Relaxed structures from a DFT study of Y on Ge's site in GeSe (Pnma)

They can include metastable forms and reference structures, such as a clean host or a free molecule. Learned potentials proposed many of the starting structures, and made any amorphous part.

A periodic cell (Ge23Se24Y, charge +1), relaxed in r2SCAN+rVV10:
48
Lattice="0 -3.7969 -9.0978 0 -11.3908 0 -10.9665 0 -4.5489" pbc="T T T"
Se -9.387 -12.264 -11.536
Se -9.436 -4.765 -11.458
Se -9.252 -8.518 -11.427
Ge -6.949 -12.293 -10.868
Ge -6.785 -8.494 -10.804
Ge -6.953 -4.669 -10.821
Ge -1.47 -12.29 -9.608
Ge -1.434 -4.828 -9.61
Ge -1.369 -8.577 -9.501
Se -7.31 -2.766 -9.162
Se -7.183 -10.407 -9.143
Se -7.127 -6.586 -9.12
Se -3.849 -12.405 -8.995
Se -3.864 -8.591 -9.007
Se -3.82 -4.798 -9.022
Ge -9.604 -6.577 -8.597
Ge -9.629 -10.409 -8.547
Ge -9.752 -2.825 -8.48
Ge -4.171 -10.491 -7.307
Ge -4.164 -6.71 -7.321
Ge -4.056 -2.924 -7.293
Se -9.286 -4.729 -6.876
Se -1.512 -2.861 -6.855
Se -9.267 -12.257 -6.79
Se -1.651 -10.453 -6.805
Se -9.319 -8.542 -6.807
Se -1.648 -6.699 -6.8
Ge -6.779 -4.665 -6.279
Ge -6.746 -12.273 -6.214
Ge -6.789 -8.529 -6.232
Ge -1.144 -12.322 -5.158
Ge -1.113 -4.799 -5.183
Ge -1.289 -8.569 -5.099
Se -7.222 -10.414 -4.591
Se -7.083 -6.575 -4.603
Se -7.127 -2.805 -4.561
Se -3.662 -12.407 -4.547
Se -3.766 -8.598 -4.513
Se -3.62 -4.786 -4.503
Y -10.108 -10.419 -4.417
Ge -9.565 -6.553 -4.058
Ge -9.613 -2.88 -4.01
Ge -4.141 -10.529 -2.88
Ge -4.158 -6.676 -2.861
Ge -4.097 -2.902 -2.876
Se -1.645 -10.474 -2.168
Se -1.677 -6.647 -2.148
Se -1.634 -2.886 -2.132

A periodic cell (Ge47Se48Y, charge +1), relaxed in r2SCAN+rVV10:
96
Lattice="-10.9665 0 9.0978 10.9665 0 9.0978 0 11.3908 9.0978" pbc="T T T"
Se -1.515 0.95 2.216
Ge -1.27 2.892 3.941
Se 3.839 0.957 4.41
Ge 1.36 0.956 5.023
Ge 1.358 4.747 5.037
Ge -4.097 0.945 6.211
Se 1.619 2.843 6.736
Se -1.615 0.948 6.823
Se -1.615 4.734 6.835
Se 1.631 6.625 6.774
Ge 4.103 2.845 7.317
Ge -1.348 2.832 8.532
Ge -1.34 6.601 8.566
Se 3.87 0.954 9.031
Se 3.859 4.725 9.031
Se -7.177 0.956 9.104
Se -3.859 2.838 9.107
Se 7.104 2.857 9.126
Se -3.85 6.62 9.109
Y -10.067 0.954 9.238
Ge 1.375 0.956 9.624
Ge 1.362 4.717 9.64
Ge 1.362 8.461 9.63
Ge -4.137 0.949 10.816
Ge 6.919 0.944 10.83
Ge -4.146 4.724 10.811
Ge 6.825 4.787 10.829
Ge -4.133 8.492 10.83
Se -9.424 2.906 11.247
Se 1.637 2.833 11.342
Se 1.544 10.392 11.25
Se -1.629 0.945 11.389
Se -1.635 4.72 11.382
Se 1.63 6.587 11.358
Se -1.619 8.504 11.358
Ge -6.93 2.863 11.802
Ge 4.04 10.445 11.802
Ge 4.128 2.855 11.935
Ge 4.125 6.619 11.94
Ge -6.842 6.682 11.942
Ge -1.267 10.398 13.037
Ge -1.36 2.831 13.091
Ge -1.336 6.615 13.066
Se 3.887 0.955 13.639
Se 7.175 2.842 13.613
Se -7.114 4.739 13.573
Se 3.852 8.563 13.569
Se -3.79 10.442 13.612
Se -3.866 2.849 13.658
Se 3.829 4.72 13.661
Se -3.837 6.635 13.665
Se 7.122 6.654 13.666
Se -7.136 8.579 13.662
Ge 1.361 8.556 14.141
Ge 1.4 0.955 14.213
Ge 1.321 4.771 14.231
Ge -4.194 0.946 15.326
Ge 6.862 4.725 15.336
Ge -4.104 8.559 15.337
Ge -4.143 4.744 15.361
Ge 6.823 8.541 15.363
Se 1.621 10.462 15.836
Se 1.63 6.676 15.875
Se -1.614 8.545 15.933
Se -1.638 0.945 15.95
Se 1.662 2.81 15.974
Se -1.611 4.749 15.966
Se 9.356 8.538 15.965
Ge -6.83 6.637 16.444
Ge 4.137 6.664 16.44
Ge 4.104 10.456 16.413
Ge 4.209 2.837 16.55
Ge -6.758 10.466 16.549
Ge -1.455 2.897 17.618
Ge 9.516 10.385 17.622
Ge -1.355 10.45 17.628
Ge -1.346 6.683 17.67
Se 3.865 8.572 18.13
Se 3.874 4.8 18.179
Se -3.856 6.663 18.208
Se -7.093 8.503 18.18
Se 7.106 10.424 18.224
Se -3.864 10.45 18.206
Ge 1.363 4.843 18.732
Ge 1.367 8.589 18.729
Ge -4.153 8.56 19.907
Se 1.637 10.468 20.437
Se -1.627 4.782 20.454
Se 1.631 6.723 20.452
Se -1.64 8.561 20.477
Ge 4.127 10.446 21.034
Ge -1.346 6.668 22.164
Ge -1.361 10.448 22.186
Se -3.866 10.436 22.758
Ge 1.323 8.533 23.328
Se 1.661 10.493 25.072

A periodic cell (Ge23Se24Y, net moment 1 μB), relaxed in HSE06:
48
Lattice="0 -3.7969 -9.0978 0 -11.3908 0 -10.9665 0 -4.5489" pbc="T T T"
Se -9.42 -12.242 -11.55
Se -9.268 -8.498 -11.429
Se -9.448 -4.747 -11.429
Ge -6.983 -12.278 -10.877
Ge -6.79 -8.458 -10.825
Ge -6.977 -4.681 -10.805
Ge -1.463 -12.304 -9.609
Ge -1.427 -4.825 -9.642
Ge -1.354 -8.607 -9.463
Se -7.202 -10.385 -9.167
Se -7.312 -2.752 -9.152
Se -7.116 -6.576 -9.091
Se -3.845 -12.405 -9.034
Se -3.869 -8.613 -9.025
Se -3.801 -4.811 -9.028
Ge -9.615 -6.563 -8.581
Ge -9.644 -10.383 -8.54
Ge -9.74 -2.832 -8.473
Ge -4.178 -10.493 -7.311
Ge -4.177 -6.738 -7.331
Ge -4.026 -2.912 -7.332
Se -1.666 -10.462 -6.862
Se -1.495 -2.888 -6.859
Se -9.28 -12.237 -6.792
Se -9.35 -8.52 -6.792
Se -1.65 -6.71 -6.818
Se -9.274 -4.712 -6.849
Ge -6.78 -4.672 -6.266
Ge -6.783 -12.265 -6.203
Ge -6.809 -8.518 -6.223
Ge -1.158 -12.311 -5.196
Ge -1.105 -4.834 -5.178
Ge -1.27 -8.58 -5.131
Se -3.66 -12.43 -4.59
Se -7.253 -10.406 -4.581
Se -3.766 -8.603 -4.556
Se -7.102 -6.576 -4.585
Se -3.616 -4.794 -4.497
Se -7.134 -2.787 -4.542
Y -10.098 -10.422 -4.405
Ge -9.607 -6.53 -4.071
Ge -9.627 -2.858 -4.007
Ge -4.122 -10.526 -2.925
Ge -4.173 -6.688 -2.86
Ge -4.078 -2.905 -2.876
Se -1.639 -10.49 -2.22
Se -1.693 -6.678 -2.136
Se -1.618 -2.922 -2.116

A periodic cell (Ge23Se24Y, net moment 1 μB), relaxed in DD-RSH-CAM:
48
Lattice="0 -3.7969 -9.0978 0 -11.3908 0 -10.9665 0 -4.5489" pbc="T T T"
Se -9.43 -12.244 -11.558
Se -9.265 -8.501 -11.434
Se -9.454 -4.751 -11.446
Ge -6.983 -12.289 -10.878
Ge -6.774 -8.463 -10.836
Ge -6.969 -4.677 -10.814
Ge -1.469 -12.281 -9.581
Ge -1.43 -4.847 -9.601
Ge -1.37 -8.607 -9.458
Se -7.213 -10.391 -9.174
Se -7.334 -2.76 -9.151
Se -7.111 -6.578 -9.093
Se -3.864 -12.409 -9.021
Se -3.896 -8.605 -9.02
Se -3.82 -4.801 -9.026
Ge -9.616 -6.566 -8.585
Ge -9.665 -10.387 -8.546
Ge -9.773 -2.83 -8.458
Ge -4.201 -10.492 -7.298
Ge -4.198 -6.726 -7.324
Ge -4.039 -2.914 -7.297
Se -1.665 -10.461 -6.871
Se -1.487 -2.881 -6.874
Se -9.279 -12.235 -6.784
Se -9.35 -8.518 -6.799
Se -1.649 -6.716 -6.829
Se -9.274 -4.717 -6.845
Ge -6.76 -4.671 -6.277
Ge -6.765 -12.275 -6.208
Ge -6.799 -8.518 -6.231
Ge -1.114 -12.312 -5.212
Ge -1.067 -4.826 -5.198
Ge -1.256 -8.576 -5.14
Se -3.635 -12.42 -4.588
Se -7.245 -10.408 -4.589
Se -3.758 -8.602 -4.554
Se -7.088 -6.574 -4.584
Se -3.599 -4.793 -4.506
Se -7.123 -2.797 -4.537
Y -10.115 -10.415 -4.422
Ge -9.604 -6.532 -4.087
Ge -9.631 -2.87 -4.017
Ge -4.106 -10.527 -2.912
Ge -4.19 -6.679 -2.862
Ge -4.081 -2.903 -2.889
Se -1.62 -10.498 -2.179
Se -1.703 -6.667 -2.136
Se -1.624 -2.917 -2.105

A periodic cell (Ge23Se24Y, charge +1), relaxed in HSE06:
48
Lattice="0 -3.7969 -9.0978 0 -11.3908 0 -10.9665 0 -4.5489" pbc="T T T"
Se -9.398 -12.254 -11.534
Se -9.249 -8.514 -11.42
Se -9.447 -4.768 -11.448
Ge -6.967 -12.286 -10.869
Ge -6.793 -8.481 -10.795
Ge -6.976 -4.664 -10.815
Ge -1.47 -12.303 -9.616
Ge -1.417 -4.825 -9.617
Ge -1.361 -8.582 -9.497
Se -7.318 -2.759 -9.158
Se -7.186 -10.4 -9.144
Se -7.115 -6.575 -9.112
Se -3.839 -12.407 -8.998
Se -3.852 -8.594 -9.006
Se -3.796 -4.799 -9.022
Ge -9.589 -6.58 -8.585
Ge -9.621 -10.399 -8.535
Ge -9.738 -2.821 -8.464
Ge -4.158 -10.494 -7.317
Ge -4.152 -6.716 -7.327
Ge -4.034 -2.926 -7.307
Se -9.281 -4.729 -6.869
Se -1.505 -2.861 -6.862
Se -9.261 -12.25 -6.792
Se -1.657 -10.447 -6.813
Se -9.323 -8.535 -6.797
Se -1.648 -6.699 -6.806
Ge -6.797 -4.663 -6.263
Ge -6.76 -12.276 -6.214
Ge -6.805 -8.525 -6.223
Ge -1.174 -12.32 -5.174
Ge -1.14 -4.801 -5.193
Ge -1.298 -8.572 -5.109
Se -3.673 -12.419 -4.565
Se -7.225 -10.419 -4.593
Se -7.091 -6.577 -4.596
Se -7.147 -2.798 -4.554
Se -3.77 -8.599 -4.521
Se -3.624 -4.792 -4.512
Y -10.058 -10.427 -4.398
Ge -9.569 -6.544 -4.055
Ge -9.621 -2.877 -4.009
Ge -4.131 -10.539 -2.897
Ge -4.147 -6.682 -2.873
Ge -4.081 -2.91 -2.88
Se -1.65 -10.474 -2.171
Se -1.684 -6.66 -2.142
Se -1.625 -2.894 -2.129

A periodic cell (Ge23Se24Y, atomic moments summing to 0.5 μB), relaxed in HSE06:
48
Lattice="0 -3.7969 -9.0978 0 -11.3908 0 -10.9665 0 -4.5489" pbc="T T T"
Se -9.424 -12.238 -11.558
Se -9.267 -8.498 -11.435
Se -9.452 -4.749 -11.434
Ge -6.989 -12.277 -10.881
Ge -6.791 -8.459 -10.829
Ge -6.985 -4.677 -10.809
Ge -1.463 -12.305 -9.599
Ge -1.426 -4.826 -9.634
Ge -1.359 -8.61 -9.455
Se -7.21 -10.385 -9.171
Se -7.327 -2.751 -9.158
Se -7.12 -6.575 -9.097
Se -3.846 -12.406 -9.025
Se -3.873 -8.612 -9.019
Se -3.799 -4.809 -9.021
Ge -9.615 -6.563 -8.584
Ge -9.651 -10.382 -8.539
Ge -9.751 -2.83 -8.47
Ge -4.179 -10.494 -7.306
Ge -4.174 -6.737 -7.326
Ge -4.023 -2.913 -7.322
Se -1.665 -10.458 -6.863
Se -9.273 -4.713 -6.851
Se -1.492 -2.889 -6.859
Se -9.282 -12.237 -6.793
Se -9.349 -8.518 -6.795
Se -1.648 -6.712 -6.819
Ge -6.779 -4.671 -6.268
Ge -6.785 -12.267 -6.206
Ge -6.809 -8.515 -6.227
Ge -1.149 -12.311 -5.202
Ge -1.095 -4.835 -5.18
Ge -1.266 -8.58 -5.131
Se -3.647 -12.432 -4.588
Se -7.258 -10.406 -4.587
Se -3.76 -8.605 -4.553
Se -7.101 -6.575 -4.588
Se -3.605 -4.795 -4.494
Se -7.133 -2.788 -4.543
Y -10.099 -10.421 -4.407
Ge -9.606 -6.525 -4.082
Ge -9.626 -2.86 -4.014
Ge -4.112 -10.53 -2.923
Ge -4.173 -6.688 -2.86
Ge -4.073 -2.908 -2.875
Se -1.636 -10.488 -2.212
Se -1.697 -6.68 -2.129
Se -1.617 -2.922 -2.109

A periodic cell (Ge23Se24Y, charge +1), relaxed in DD-RSH-CAM:
48
Lattice="0 -3.7969 -9.0978 0 -11.3908 0 -10.9665 0 -4.5489" pbc="T T T"
Se -9.399 -12.243 -11.544
Se -9.448 -4.773 -11.459
Se -9.246 -8.514 -11.427
Ge -6.983 -12.285 -10.868
Ge -6.806 -8.479 -10.792
Ge -6.994 -4.662 -10.813
Ge -1.474 -12.315 -9.618
Ge -1.423 -4.817 -9.623
Ge -1.372 -8.584 -9.499
Se -7.197 -10.402 -9.152
Se -7.332 -2.758 -9.165
Se -7.123 -6.572 -9.119
Se -3.83 -12.404 -8.99
Se -3.847 -8.596 -8.996
Se -3.787 -4.799 -9.011
Ge -9.583 -6.575 -8.577
Ge -9.613 -10.397 -8.526
Ge -9.734 -2.819 -8.458
Ge -4.145 -10.496 -7.316
Ge -4.138 -6.719 -7.326
Ge -4.016 -2.925 -7.31
Se -9.28 -4.727 -6.872
Se -1.499 -2.867 -6.86
Se -9.264 -12.249 -6.792
Se -1.658 -10.448 -6.81
Se -9.321 -8.537 -6.798
Se -1.648 -6.699 -6.805
Ge -6.81 -4.663 -6.259
Ge -6.777 -12.269 -6.211
Ge -6.818 -8.528 -6.22
Ge -1.18 -12.324 -5.182
Ge -1.141 -4.805 -5.196
Ge -1.306 -8.575 -5.117
Se -3.661 -12.423 -4.562
Se -7.243 -10.418 -4.598
Se -7.097 -6.581 -4.604
Se -7.152 -2.796 -4.563
Se -3.761 -8.599 -4.516
Se -3.606 -4.787 -4.505
Y -10.06 -10.427 -4.395
Ge -9.558 -6.537 -4.054
Ge -9.609 -2.876 -4.006
Ge -4.117 -10.542 -2.905
Ge -4.129 -6.681 -2.878
Ge -4.067 -2.91 -2.88
Se -1.655 -10.471 -2.172
Se -1.687 -6.667 -2.129
Se -1.627 -2.891 -2.12

A periodic cell (Ge23Se24Y, atomic moments summing to 0.5 μB), relaxed in DD-RSH-CAM:
48
Lattice="0 -3.7969 -9.0978 0 -11.3908 0 -10.9665 0 -4.5489" pbc="T T T"
Se -9.43 -12.233 -11.577
Se -9.454 -4.758 -11.455
Se -9.262 -8.499 -11.447
Ge -7.015 -12.281 -10.882
Ge -6.807 -8.459 -10.829
Ge -7.006 -4.678 -10.809
Ge -1.483 -12.308 -9.595
Ge -1.44 -4.822 -9.622
Ge -1.379 -8.61 -9.452
Se -7.224 -10.39 -9.185
Se -7.351 -2.756 -9.168
Se -7.127 -6.575 -9.104
Se -3.85 -12.402 -9.01
Se -3.878 -8.611 -9.006
Se -3.801 -4.804 -9.009
Ge -9.606 -6.563 -8.574
Ge -9.647 -10.381 -8.533
Ge -9.757 -2.829 -8.46
Ge -4.168 -10.495 -7.296
Ge -4.158 -6.735 -7.324
Ge -4 -2.911 -7.314
Se -1.664 -10.458 -6.862
Se -9.271 -4.714 -6.856
Se -1.48 -2.887 -6.857
Se -9.285 -12.235 -6.793
Se -9.349 -8.521 -6.798
Se -1.646 -6.715 -6.816
Ge -6.789 -4.675 -6.273
Ge -6.801 -12.264 -6.206
Ge -6.825 -8.519 -6.227
Ge -1.143 -12.308 -5.211
Ge -1.085 -4.837 -5.188
Ge -1.274 -8.585 -5.138
Se -3.627 -12.427 -4.584
Se -7.271 -10.407 -4.596
Se -7.095 -6.577 -4.597
Se -7.132 -2.794 -4.555
Se -3.749 -8.602 -4.544
Se -3.58 -4.79 -4.488
Y -10.106 -10.421 -4.412
Ge -9.586 -6.521 -4.086
Ge -9.609 -2.864 -4.02
Ge -4.09 -10.531 -2.925
Ge -4.155 -6.682 -2.864
Ge -4.05 -2.904 -2.882
Se -1.635 -10.489 -2.199
Se -1.701 -6.678 -2.115
Se -1.619 -2.916 -2.091
